HfWTiC3 (P3m1)

HfWTiC3 was modelled from HfWVC3 (P3m1; itself made from TiWTaC3 by substitution) by replacing V by Ti.

PBEsol: plane-wave DFT, gave the structure
PET-OMAD-S: machine-learned potential, relaxed for itself

Computing times, on virtual CPUs of a shared Intel Xeon (Granite Rapids) server
Method | k-points | One run
PBEsol | 14×14×5 | 57 s on 1 CPU
r2SCAN | 14×14×5 | 2 min on 2 CPUs
PET-OMAD-S | n/a | under 1 s on 1 CPU
One run is the wall time to compute the 6-atom cell from scratch, at fixed geometry with those k-points, plus any analysis of its bands, orbitals and charges, which differs between methods.

The formation energy's elemental references include diamond-cubic C. The plasma energy is the unscreened one, from the bands' slopes on the Fermi surface, which was sampled on a fine grid of its own, and not on the k-mesh. It is not the plasmon's energy, which is shifted by transitions between bands. Among metals that have been measured, Drude fits to optical data mostly come within 10% of such values for simple and noble metals. They are up to about 40% lower for transition metals and their compounds, and lower still for strongly correlated ones. The mean over directions is a root mean square. Spin-orbit coupling can matter with Hf and W: in tests on metals with 5d elements, it lowered the plasma energy by 5% typically and 17% at most. The resistivity is only the part that phonons cause in a perfect, ordered crystal, by the Boltzmann equation with harmonic phonons and no thermal expansion. In tests, half of 39 compounds measured 1.2 to 2 times PBEsol's, in part from their defects. A third measured more, carbides often several times as much, and a few somewhat less. Spin-orbit coupling is left out, and can matter with Hf or W: in tests with Ta, W, Re, Ir and Pt, leaving it out put the resistivity 4 to 36% low. The mean over directions is the inverse of the mean conductivity, and is near a polycrystal's value.

The crystal is trigonal (P3m1). Its primitive cell in POSCAR format:
HfWTiC3
1.0
3.1199 0 0
-1.56 2.7019 0
0 0 7.6276
C Ti Hf W
3 1 1 1
Direct
0.3333 0.6667 0.6792
0 0 0.0008
0.6667 0.3333 0.3222
0.3333 0.6667 0.1588
0 0 0.4972
0.6667 0.3333 0.8418

At 0 K, PBEsol finds no imaginary vibration in a supercell of 108 atoms, though r2SCAN in a DFT program finds an imaginary vibration in a supercell of 108 atoms, which may only come from too few k-points.

Method | Formation energy (eV/atom) | Volume per atom (Å³) | Resistivity from phonons at 300 K (mean over directions), in μΩ cm | Drude plasma energy (mean over directions), in eV
PBEsol | −0.655 | 10.72 | 69.4 | 4.33
PET-OMAD-S | −0.666 | 10.71 | n/a | n/a

It has no band gap in PBEsol.